Crystal record: YVS4 (Cmcm)

YVS4 was modelled from InVS4 (Cmcm; itself made from InVO4 by substitution) by replacing In by Y.

VASP relaxed the cell in PBEsol, with PBE PAW potentials (S, V_sv, Y_sv), a 500 eV cutoff, Gaussian smearing of 0.02 eV. That geometry also served for the hybrid HSE06 (VASP). A copy was also relaxed with the machine-learned potential SevenNet-l3i5+D3(BJ).

Computing times, on virtual CPUs of a shared server
Method | k-points | One run
PBEsol (VASP) | 5×5×4 | 4.3 min on 2 CPUs
r2SCAN (VASP) | 5×5×4 | 5.3 min on 6 CPUs
HSE06 (VASP) | 3×3×2 | 22 min on 8 CPUs
SevenNet-l3i5+D3(BJ) | n/a | under 1 s on 1 CPU
One run is the wall time to compute the 12-atom cell from scratch, at fixed geometry with those k-points, plus any analysis of its bands, orbitals and charges, which differs between methods.

A machine-learned potential finds that this structure, once disturbed, distorts and gains at least 44 meV per atom. The formation energy's elemental references include the S8 molecule.

Band gap (eV): PBEsol gives 0.96, HSE06 gives 1.88
Formation energy (eV/atom): PBEsol gives −1.149, SevenNet-l3i5+D3(BJ) gives −1.224
Volume per atom (Å³): PBEsol gives 24.92, SevenNet-l3i5+D3(BJ) gives 24.13
Harmonic-mean electron mass (m_e): PBEsol gives 0.533
Harmonic-mean hole mass (m_e): PBEsol gives 0.69

In PBEsol the gap is indirect; the valence edge is mainly S p; the conduction edge is mainly V d.

At 0 K, SevenNet-l3i5+D3(BJ) finds it unstable, with imaginary vibration at the zone centre (down to 35i cm⁻¹).

The crystal is orthorhombic (Cmcm). Its primitive cell in fractional coordinates:
a, b, c = 6.28, 6.28, 8.163 Å; α, β, γ = 90°, 90°, 111.79°
S 0.2611 0.7389 0.5332
S 0.7389 0.2611 0.0332
S 0.7389 0.2611 0.4668
S 0.2611 0.7389 0.9668
S 0.7441 0.752 0.75
S 0.2559 0.248 0.25
S 0.752 0.7441 0.25
S 0.248 0.2559 0.75
V 0.6322 0.3678 0.25
V 0.3678 0.6322 0.75
Y 0 0 0.5
Y 0 0 0